Relaxed structures: In3GaSe2S2

Hydrostatic pressure was applied to In3GaSe2S2. The atoms and the lattice relaxed at each pressure.

In3GaSe2S2 (R3m), relaxed in r2SCAN+rVV10 (our DFT code):
{"group": "R3m", "cell": {"a": 3.874, "c": 49.125}, "sites": [["Ga", "3a", 0, 0, 0.4994], ["In", "3a", 0, 0, 0.4461], ["In", "3a", 0, 0, 0.9423], ["In", "3a", 0, 0, 0.999], ["S", "3a", 0, 0, 0.0889], ["S", "3a", 0, 0, 0.5851], ["Se", "3a", 0, 0, 0.1886], ["Se", "3a", 0, 0, 0.693]]}

In3GaSe2S2 (R3m), relaxed in LDA (SIESTA):
{"group": "R3m", "cell": {"a": 3.85, "c": 47.032}, "sites": [["Ga", "3a", 0, 0, 0.4998], ["In", "3a", 0, 0, 0.0001], ["In", "3a", 0, 0, 0.0585], ["In", "3a", 0, 0, 0.5548], ["S", "3a", 0, 0, 0.4173], ["S", "3a", 0, 0, 0.9135], ["Se", "3a", 0, 0, 0.3045], ["Se", "3a", 0, 0, 0.8091]]}

In3GaSe2S2 (R3m), at 1.5 GPa, relaxed in r2SCAN+D3(BJ) (our DFT code):
{"group": "R3m", "cell": {"a": 3.84, "c": 47.845}, "sites": [["Ga", "3a", 0, 0, 0.5], ["In", "3a", 0, 0, 0.0005], ["In", "3a", 0, 0, 0.0583], ["In", "3a", 0, 0, 0.5543], ["S", "3a", 0, 0, 0.4163], ["S", "3a", 0, 0, 0.9122], ["Se", "3a", 0, 0, 0.3057], ["Se", "3a", 0, 0, 0.8103]]}

In3GaSe2S2 (R3m), at 1.5 GPa, relaxed in rVV10 (our DFT code):
{"group": "R3m", "cell": {"a": 3.919, "c": 47.72}, "sites": [["Ga", "3a", 0, 0, 0.5004], ["In", "3a", 0, 0, 0.445], ["In", "3a", 0, 0, 0.9412], ["In", "3a", 0, 0, 0], ["S", "3a", 0, 0, 0.0868], ["S", "3a", 0, 0, 0.5828], ["Se", "3a", 0, 0, 0.1908], ["Se", "3a", 0, 0, 0.6953]]}

In3GaSe2S2 (R3m), at 1.5 GPa, relaxed in r2SCAN+rVV10 (our DFT code):
{"group": "R3m", "cell": {"a": 3.84, "c": 47.82}, "sites": [["Ga", "3a", 0, 0, 0.5], ["In", "3a", 0, 0, 0.0005], ["In", "3a", 0, 0, 0.0583], ["In", "3a", 0, 0, 0.5544], ["S", "3a", 0, 0, 0.4164], ["S", "3a", 0, 0, 0.9124], ["Se", "3a", 0, 0, 0.3056], ["Se", "3a", 0, 0, 0.8102]]}

In3GaSe2S2 (R3m), at 1.5 GPa, relaxed in HSE06+D3(BJ) (our DFT code):
{"group": "R3m", "cell": {"a": 3.807, "c": 46.932}, "sites": [["Ga", "3a", 0, 0, 0.4997], ["In", "3a", 0, 0, 0.0002], ["In", "3a", 0, 0, 0.0586], ["In", "3a", 0, 0, 0.5548], ["S", "3a", 0, 0, 0.417], ["S", "3a", 0, 0, 0.9132], ["Se", "3a", 0, 0, 0.3048], ["Se", "3a", 0, 0, 0.8095]]}

In3GaSe2S2 (R3m), at 3 GPa, relaxed in r2SCAN+D3(BJ) (our DFT code):
{"group": "R3m", "cell": {"a": 3.809, "c": 47.037}, "sites": [["Ga", "3a", 0, 0, 0.5003], ["In", "3a", 0, 0, 0.4454], ["In", "3a", 0, 0, 0.9414], ["In", "3a", 0, 0, 0.9997], ["S", "3a", 0, 0, 0.0869], ["S", "3a", 0, 0, 0.5829], ["Se", "3a", 0, 0, 0.1905], ["Se", "3a", 0, 0, 0.6952]]}

In3GaSe2S2 (R3m), at 3 GPa, relaxed in rVV10 (our DFT code):
{"group": "R3m", "cell": {"a": 3.882, "c": 47.031}, "sites": [["Ga", "3a", 0, 0, 0.4994], ["In", "3a", 0, 0, 0.059], ["In", "3a", 0, 0, 0.5551], ["In", "3a", 0, 0, 0.9999], ["S", "3a", 0, 0, 0.4179], ["S", "3a", 0, 0, 0.9139], ["Se", "3a", 0, 0, 0.3039], ["Se", "3a", 0, 0, 0.8085]]}

In3GaSe2S2 (R3m), at 3 GPa, relaxed in r2SCAN+rVV10 (our DFT code):
{"group": "R3m", "cell": {"a": 3.809, "c": 47.035}, "sites": [["Ga", "3a", 0, 0, 0.5003], ["In", "3a", 0, 0, 0.4454], ["In", "3a", 0, 0, 0.9414], ["In", "3a", 0, 0, 0.9997], ["S", "3a", 0, 0, 0.0868], ["S", "3a", 0, 0, 0.5828], ["Se", "3a", 0, 0, 0.1906], ["Se", "3a", 0, 0, 0.6953]]}

In3GaSe2S2 (R3m), at 3 GPa, relaxed in HSE06+D3(BJ) (our DFT code):
{"group": "R3m", "cell": {"a": 3.776, "c": 46.27}, "sites": [["Ga", "3a", 0, 0, 0.5006], ["In", "3a", 0, 0, 0], ["In", "3a", 0, 0, 0.445], ["In", "3a", 0, 0, 0.9412], ["S", "3a", 0, 0, 0.0861], ["S", "3a", 0, 0, 0.5823], ["Se", "3a", 0, 0, 0.1912], ["Se", "3a", 0, 0, 0.6959]]}

In3GaSe2S2 (R3m), at 4.5 GPa, relaxed in r2SCAN+D3(BJ) (our DFT code):
{"group": "R3m", "cell": {"a": 3.78, "c": 46.458}, "sites": [["Ga", "3a", 0, 0, 0.5005], ["In", "3a", 0, 0, 0.4453], ["In", "3a", 0, 0, 0.9413], ["In", "3a", 0, 0, 0.9999], ["S", "3a", 0, 0, 0.0863], ["S", "3a", 0, 0, 0.5822], ["Se", "3a", 0, 0, 0.1911], ["Se", "3a", 0, 0, 0.6958]]}

In3GaSe2S2 (R3m), at 4.5 GPa, relaxed in rVV10 (our DFT code):
{"group": "R3m", "cell": {"a": 3.848, "c": 46.522}, "sites": [["Ga", "3a", 0, 0, 0.5008], ["In", "3a", 0, 0, 0.0002], ["In", "3a", 0, 0, 0.4448], ["In", "3a", 0, 0, 0.9409], ["S", "3a", 0, 0, 0.0855], ["S", "3a", 0, 0, 0.5815], ["Se", "3a", 0, 0, 0.1919], ["Se", "3a", 0, 0, 0.6967]]}

In3GaSe2S2 (R3m), at 4.5 GPa, relaxed in r2SCAN+rVV10 (our DFT code):
{"group": "R3m", "cell": {"a": 3.78, "c": 46.471}, "sites": [["Ga", "3a", 0, 0, 0.5005], ["In", "3a", 0, 0, 0.4453], ["In", "3a", 0, 0, 0.9413], ["In", "3a", 0, 0, 0.9999], ["S", "3a", 0, 0, 0.0862], ["S", "3a", 0, 0, 0.5821], ["Se", "3a", 0, 0, 0.1911], ["Se", "3a", 0, 0, 0.6959]]}

In3GaSe2S2 (R3m), at 4.5 GPa, relaxed in HSE06+D3(BJ) (our DFT code):
{"group": "R3m", "cell": {"a": 3.747, "c": 45.778}, "sites": [["Ga", "3a", 0, 0, 0.5007], ["In", "3a", 0, 0, 0.0001], ["In", "3a", 0, 0, 0.4449], ["In", "3a", 0, 0, 0.941], ["S", "3a", 0, 0, 0.0856], ["S", "3a", 0, 0, 0.5816], ["Se", "3a", 0, 0, 0.1917], ["Se", "3a", 0, 0, 0.6965]]}

In3GaSe2S2 (R3m), at 6 GPa, relaxed in r2SCAN+D3(BJ) (our DFT code):
{"group": "R3m", "cell": {"a": 3.753, "c": 46.011}, "sites": [["Ga", "3a", 0, 0, 0.5006], ["In", "3a", 0, 0, 0.4452], ["In", "3a", 0, 0, 0.9411], ["In", "3a", 0, 0, 0], ["S", "3a", 0, 0, 0.0858], ["S", "3a", 0, 0, 0.5817], ["Se", "3a", 0, 0, 0.1915], ["Se", "3a", 0, 0, 0.6964]]}

In3GaSe2S2 (R3m), at 6 GPa, relaxed in rVV10 (our DFT code):
{"group": "R3m", "cell": {"a": 3.816, "c": 46.123}, "sites": [["Ga", "3a", 0, 0, 0.4991], ["In", "3a", 0, 0, 0.0592], ["In", "3a", 0, 0, 0.5552], ["In", "3a", 0, 0, 0.9998], ["S", "3a", 0, 0, 0.419], ["S", "3a", 0, 0, 0.9149], ["Se", "3a", 0, 0, 0.3029], ["Se", "3a", 0, 0, 0.8077]]}

In3GaSe2S2 (R3m), at 6 GPa, relaxed in r2SCAN+rVV10 (our DFT code):
{"group": "R3m", "cell": {"a": 3.753, "c": 46.032}, "sites": [["Ga", "3a", 0, 0, 0.5006], ["In", "3a", 0, 0, 0.4452], ["In", "3a", 0, 0, 0.9411], ["In", "3a", 0, 0, 0], ["S", "3a", 0, 0, 0.0857], ["S", "3a", 0, 0, 0.5816], ["Se", "3a", 0, 0, 0.1916], ["Se", "3a", 0, 0, 0.6964]]}

In3GaSe2S2 (R3m), at 6 GPa, relaxed in HSE06+D3(BJ) (our DFT code):
{"group": "R3m", "cell": {"a": 3.721, "c": 45.385}, "sites": [["Ga", "3a", 0, 0, 0.4991], ["In", "3a", 0, 0, 0.0591], ["In", "3a", 0, 0, 0.5551], ["In", "3a", 0, 0, 0.9998], ["S", "3a", 0, 0, 0.4189], ["S", "3a", 0, 0, 0.9149], ["Se", "3a", 0, 0, 0.303], ["Se", "3a", 0, 0, 0.8078]]}

In3GaSe2S2 (R3m), at 6 GPa, relaxed in LDA (SIESTA):
{"group": "R3m", "cell": {"a": 3.727, "c": 44.985}, "sites": [["Ga", "3a", 0, 0, 0.5009], ["In", "3a", 0, 0, 0.0003], ["In", "3a", 0, 0, 0.4448], ["In", "3a", 0, 0, 0.9408], ["S", "3a", 0, 0, 0.0842], ["S", "3a", 0, 0, 0.5802], ["Se", "3a", 0, 0, 0.1931], ["Se", "3a", 0, 0, 0.698]]}
